Relaxed structures: InGa6P7

In InGa6P7, every P atom was replaced by N, As or Sb. Each began in the structure of InGa6P7, and the atoms and the lattice relaxed within its symmetry.

InGa6P7 (R3m), relaxed in r2SCAN+D3(BJ)-ATM:
{"group": "R3m", "cell": {"a": 3.884, "c": 66.821}, "sites": [["Ga", "3a", 0, 0, 0.0023], ["Ga", "3a", 0, 0, 0.1424], ["Ga", "3a", 0, 0, 0.429], ["Ga", "3a", 0, 0, 0.5692], ["Ga", "3a", 0, 0, 0.7156], ["Ga", "3a", 0, 0, 0.8558], ["In", "3a", 0, 0, 0.2853], ["P", "3a", 0, 0, 0.1072], ["P", "3a", 0, 0, 0.2474], ["P", "3a", 0, 0, 0.3938], ["P", "3a", 0, 0, 0.5339], ["P", "3a", 0, 0, 0.6804], ["P", "3a", 0, 0, 0.8205], ["P", "3a", 0, 0, 0.9673]]}

InGa6Sb7 (R3m), relaxed in r2SCAN+D3(BJ)-ATM:
{"group": "R3m", "cell": {"a": 4.36, "c": 74.867}, "sites": [["Ga", "3a", 0, 0, 0.0019], ["Ga", "3a", 0, 0, 0.1425], ["Ga", "3a", 0, 0, 0.429], ["Ga", "3a", 0, 0, 0.5696], ["Ga", "3a", 0, 0, 0.7154], ["Ga", "3a", 0, 0, 0.856], ["In", "3a", 0, 0, 0.2854], ["Sb", "3a", 0, 0, 0.1071], ["Sb", "3a", 0, 0, 0.2478], ["Sb", "3a", 0, 0, 0.3936], ["Sb", "3a", 0, 0, 0.5342], ["Sb", "3a", 0, 0, 0.6801], ["Sb", "3a", 0, 0, 0.8207], ["Sb", "3a", 0, 0, 0.9667]]}
